Relaxed structures: LiBiO3

Hydrostatic pressure was applied to LiBiO3. The atoms and the lattice relaxed at each pressure.

LiBiO3 (R-3c), relaxed in r2SCAN (our DFT code):
{"group": "R-3c", "cell": {"a": 5.371, "c": 14.246}, "sites": [["Bi", "6b", 0, 0, 0], ["Li", "6a", 0, 0, 0.25], ["O", "18e", 0, 0.3549, 0.25]]}

LiBiO3 (R-3c), relaxed in revTPSS (VASP):
{"group": "R-3c", "cell": {"a": 5.427, "c": 14.301}, "sites": [["Bi", "6b", 0, 0, 0], ["Li", "6a", 0, 0, 0.25], ["O", "18e", 0, 0.352, 0.25]]}

LiBiO3 (R-3c), at 2.5 GPa, relaxed in r2SCAN (our DFT code):
{"group": "R-3c", "cell": {"a": 5.339, "c": 14.134}, "sites": [["Bi", "6b", 0, 0, 0], ["Li", "6a", 0, 0, 0.25], ["O", "18e", 0, 0.353, 0.75]]}

LiBiO3 (R-3c), at 2.5 GPa, relaxed in PBEsol (our DFT code):
{"group": "R-3c", "cell": {"a": 5.362, "c": 14.1}, "sites": [["Bi", "6b", 0, 0, 0], ["Li", "6a", 0, 0, 0.25], ["O", "18e", 0, 0.3519, 0.25]]}

LiBiO3 (R-3c), at 2.5 GPa, relaxed in revTPSS (VASP):
{"group": "R-3c", "cell": {"a": 5.396, "c": 14.171}, "sites": [["Bi", "6b", 0, 0, 0], ["Li", "6a", 0, 0, 0.25], ["O", "18e", 0, 0.3502, 0.75]]}

LiBiO3 (R-3c), at 5 GPa, relaxed in r2SCAN (our DFT code):
{"group": "R-3c", "cell": {"a": 5.311, "c": 14.032}, "sites": [["Bi", "6b", 0, 0, 0], ["Li", "6a", 0, 0, 0.25], ["O", "18e", 0, 0.3515, 0.75]]}

LiBiO3 (R-3c), at 5 GPa, relaxed in PBEsol (our DFT code):
{"group": "R-3c", "cell": {"a": 5.334, "c": 13.984}, "sites": [["Bi", "6b", 0, 0, 0], ["Li", "6a", 0, 0, 0.25], ["O", "18e", 0, 0.3502, 0.75]]}

LiBiO3 (R-3c), at 5 GPa, relaxed in revTPSS (VASP):
{"group": "R-3c", "cell": {"a": 5.368, "c": 14.051}, "sites": [["Bi", "6b", 0, 0, 0], ["Li", "6a", 0, 0, 0.25], ["O", "18e", 0, 0.3487, 0.75]]}

LiBiO3 (R-3c), at 7.5 GPa, relaxed in r2SCAN (our DFT code):
{"group": "R-3c", "cell": {"a": 5.287, "c": 13.936}, "sites": [["Bi", "6b", 0, 0, 0], ["Li", "6a", 0, 0, 0.25], ["O", "18e", 0, 0.3502, 0.75]]}

LiBiO3 (R-3c), at 7.5 GPa, relaxed in PBEsol (our DFT code):
{"group": "R-3c", "cell": {"a": 5.309, "c": 13.874}, "sites": [["Bi", "6b", 0, 0, 0], ["Li", "6a", 0, 0, 0.25], ["O", "18e", 0, 0.3488, 0.25]]}

LiBiO3 (R-3c), at 7.5 GPa, relaxed in revTPSS (VASP):
{"group": "R-3c", "cell": {"a": 5.344, "c": 13.932}, "sites": [["Bi", "6b", 0, 0, 0], ["Li", "6a", 0, 0, 0.25], ["O", "18e", 0, 0.3473, 0.25]]}
